Relaxed structures: BiFeO3

Biaxial strain was applied to BiFeO3 in the (10-10) plane. Positive strain is tensile. The atoms and the rest of the lattice relaxed, so that the only stress is the imposed one.

BiFeO3 (R3c), spin-polarized, relaxed in LDA:
{"group": "R3c", "cell": {"a": 5.379, "c": 13.063}, "sites": [["Bi", "6a", 0, 0, 0.4867], ["Fe", "6a", 0, 0, 0.2161], ["O", "18b", 0.1145, 0.3449, 0.2914]]}

BiFeO3 (R3c), -1% biaxial strain in the (10-10) plane, spin-polarized, relaxed in LDA:
{"group": "Cc", "cell": {"a": 9.186, "b": 5.325, "c": 5.32, "beta": 123.9}, "sites": [["Bi", "4a", 0.2655, 0.2504, 0.4852], ["Fe", "4a", 0.0332, 0.2501, 0.7159], ["O", "4a", 0.016, 0.04, 0.4054], ["O", "4a", 0.0727, 0.4759, 0.0245], ["O", "4a", 0.2856, 0.1918, 0.9461]]}

BiFeO3 (R3c), +1% biaxial strain in the (10-10) plane, spin-polarized, relaxed in LDA:
{"group": "Cc", "cell": {"a": 9.225, "b": 5.433, "c": 5.371, "beta": 125.05}, "sites": [["Bi", "4a", 0.2388, 0.2505, 0.4653], ["Fe", "4a", 0.4654, 0.2501, 0.1472], ["O", "4a", 0.2133, 0.3079, 0.8738], ["O", "4a", 0.4252, 0.0171, 0.3701], ["O", "4a", 0.4843, 0.464, 0.8745]]}

BiFeO3 (R3c), +2% biaxial strain in the (10-10) plane, spin-polarized, relaxed in LDA:
{"group": "Cc", "cell": {"a": 9.139, "b": 5.486, "c": 5.396, "beta": 124.6}, "sites": [["Bi", "4a", 0.241, 0.251, 0.4704], ["Fe", "4a", 0.4646, 0.2503, 0.1461], ["O", "4a", 0.2126, 0.3078, 0.8732], ["O", "4a", 0.4244, 0.0143, 0.3664], ["O", "4a", 0.4843, 0.4654, 0.8746]]}

BiFeO3 (R3c), +2% biaxial strain in the (10-10) plane, other dimensions held, spin-polarized, relaxed in LDA:
{"group": "Cc", "cell": {"a": 9.316, "b": 5.486, "c": 5.419, "beta": 124.96}, "sites": [["Bi", "4a", 0.2418, 0.2504, 0.474], ["Fe", "4a", 0.4651, 0.2502, 0.1464], ["O", "4a", 0.2127, 0.3076, 0.8712], ["O", "4a", 0.4243, 0.017, 0.3678], ["O", "4a", 0.483, 0.4631, 0.8714]]}
